Relaxed structures: AgMg3

The outermost plane of Ag on both faces of a (0001) film of AgMg3 was replaced by Li, Zn or Cd. The film has 20 atoms in its cell. They relaxed, at the in-plane lattice that an earlier step gave it.

A (0001) film of AgMg3, about 12 Å thick, relaxed in PBEsol (VASP):
20
Lattice="6.1151 0 0 -3.0575 5.2958 0 0 0 22.7398" pbc="T T F"
Mg 1.549 0.894 6.383
Mg 4.566 0.894 6.383
Mg 3.058 3.507 6.383
Ag 0 3.531 6.636
Mg 0 1.803 8.905
Ag 3.058 1.765 8.921
Mg -1.496 4.394 8.905
Mg 1.496 4.394 8.905
Mg 1.566 0.904 11.37
Mg 4.549 0.904 11.37
Ag 0 3.531 11.37
Mg 3.058 3.487 11.37
Mg 0 1.803 13.835
Ag 3.058 1.765 13.819
Mg -1.496 4.394 13.835
Mg 1.496 4.394 13.835
Ag 0 3.531 16.104
Mg 1.549 0.894 16.357
Mg 4.566 0.894 16.357
Mg 3.058 3.507 16.357

A (0001) film of AgMg3, about 12 Å thick, with Li for the outermost Ag, relaxed in PBEsol (VASP):
20
Lattice="6.1151 0 0 -3.0575 5.2958 0 0 0 22.9735" pbc="T T F"
Li 0 3.531 6.4
Mg 1.543 0.891 6.527
Mg 4.572 0.891 6.527
Mg 3.058 3.514 6.527
Mg 0 1.808 9.018
Ag 3.058 1.765 9.036
Mg -1.492 4.392 9.018
Mg 1.492 4.392 9.018
Mg 1.564 0.903 11.487
Mg 4.551 0.903 11.487
Ag 0 3.531 11.487
Mg 3.058 3.49 11.487
Ag 3.058 1.765 13.938
Mg 0 1.808 13.956
Mg -1.492 4.392 13.956
Mg 1.492 4.392 13.956
Mg 1.543 0.891 16.447
Mg 4.572 0.891 16.447
Mg 3.058 3.514 16.447
Li 0 3.531 16.573

A (0001) film of AgMg3, about 12 Å thick, with Zn for the outermost Ag, relaxed in PBEsol (VASP):
20
Lattice="6.1151 0 0 -3.0575 5.2958 0 0 0 22.9735" pbc="T T F"
Mg 1.551 0.896 6.483
Mg 4.564 0.896 6.483
Mg 3.058 3.505 6.483
Zn 0 3.531 6.646
Mg 0 1.803 9.022
Ag 3.058 1.765 9.037
Mg -1.496 4.394 9.022
Mg 1.496 4.394 9.022
Mg 1.571 0.907 11.487
Mg 4.544 0.907 11.487
Ag 0 3.531 11.487
Mg 3.058 3.482 11.487
Ag 3.058 1.765 13.937
Mg 0 1.803 13.951
Mg -1.496 4.394 13.951
Mg 1.496 4.394 13.951
Zn 0 3.531 16.328
Mg 1.551 0.896 16.49
Mg 4.564 0.896 16.49
Mg 3.058 3.505 16.49

A (0001) film of AgMg3, about 12 Å thick, with Cd for the outermost Ag, relaxed in PBEsol (VASP):
20
Lattice="6.1151 0 0 -3.0575 5.2958 0 0 0 22.9735" pbc="T T F"
Mg 1.551 0.896 6.467
Mg 4.564 0.896 6.467
Cd 0 3.531 6.458
Mg 3.058 3.504 6.467
Mg 0 1.796 9.025
Ag 3.058 1.765 9.039
Mg -1.502 4.398 9.025
Mg 1.502 4.398 9.025
Mg 1.572 0.908 11.487
Mg 4.543 0.908 11.487
Ag 0 3.531 11.487
Mg 3.058 3.481 11.487
Mg 0 1.796 13.948
Ag 3.058 1.765 13.935
Mg -1.502 4.398 13.948
Mg 1.502 4.398 13.948
Mg 1.551 0.896 16.507
Mg 4.564 0.896 16.507
Cd 0 3.531 16.515
Mg 3.058 3.504 16.507
